Crystal record: Y2PtGe (Amm2)

Y2PtGe was built from Y2PdGe (Amm2) by replacing Pd by Pt.

How was it computed?
Structure relaxed by r2SCAN in a DFT program. Relaxed separately: the hybrid HSE06, PBEsol and the machine-learned potential PET-OMat-S.

Computing times, on virtual CPUs of a shared Intel Xeon server
Method | k-points | One run
r2SCAN | 8×10×10 | 2.7 min on 1 CPU
PBEsol | 8×10×10 | 93 s on 1 CPU
r2SCAN (second run) | 8×10×10 | 82 s on 1 CPU
HSE06 | 7×8×8 | 2.5 min on 4 CPUs
PET-OMat-S | n/a | under 1 s on 1 CPU
One run is the wall time to compute the 4-atom cell from scratch, at fixed geometry with those k-points, plus any analysis of its bands, orbitals and charges, which differs between methods.

The Fermi velocity is from interpolated bands, which at times puts it 10 to 20% too low. HSE06 tends to make a metal's bands too wide and its moments too large, so a GGA is often nearer to measurement. The density of states is a broadened average over interpolated bands, and can be 20% or more from the value at the Fermi level itself.

Where are the atoms?
The crystal is orthorhombic, Amm2 (No. 38), with a = 4.255 Å, b = 3.928 Å, c = 10.845 Å. Its sites are Ge 2b (1/2, 0, 0.5579); Y 2a (0, 0, 0.9991), 2b (1/2, 0, 0.2771); Pt 2a (0, 0, 0.7234).

What does the calculation predict?
Property | r2SCAN | HSE06 | PBEsol | PET-OMat-S
Formation energy (eV/atom) | −1.198 | −1.225 | −1.095 | −1.096
Volume per atom (Å³) | 22.66 | 22.63 | 21.97 | 22.79
Bulk modulus (GPa) | n/a | n/a | 99 | 91
Density of states at E_F (states/eV per atom) | 0.44 | 0.37 | 0.53 | n/a
Shear modulus (GPa) | n/a | n/a | 43 | 41
Debye temperature from elasticity (K) | n/a | n/a | 268 | 263
Highest phonon at Γ (cm⁻¹) | 193 | 196 | 199 | 191
Mean Fermi velocity (10⁵ m/s) | 4.2 | 4.8 | 3.6 | n/a

It has no band gap in r2SCAN, and the states at the Fermi level are mainly Y d and Ge p. It has none in HSE06 either.

What is known of its stability?
At 0 K, r2SCAN finds no imaginary vibration at the zone centre.